Relaxed structures: GaAlAsSb

In GaAlAsSb, every Al atom was replaced by B or In. Each began in the structure of GaAlAsSb, and the atoms and the lattice relaxed within its symmetry.

GaBAsSb (P3m1), unstable to distortion according to a learned potential, relaxed in LDA (VASP):
{"group": "P3m1", "cell": {"a": 3.284, "c": 8.174}, "sites": [["As", "1c", "2/3", "1/3", 0.9071], ["B", "1b", "1/3", "2/3", 0.9848], ["Ga", "1c", "2/3", "1/3", 0.5856], ["Sb", "1b", "1/3", "2/3", 0.2705]]}

GaInAsSb (P3m1), relaxed in LDA (VASP):
{"group": "P3m1", "cell": {"a": 4.261, "c": 7.028}, "sites": [["As", "1c", "2/3", "1/3", 0.8611], ["Ga", "1c", "2/3", "1/3", 0.5134], ["In", "1b", "1/3", "2/3", 0.9876], ["Sb", "1b", "1/3", "2/3", 0.3859]]}
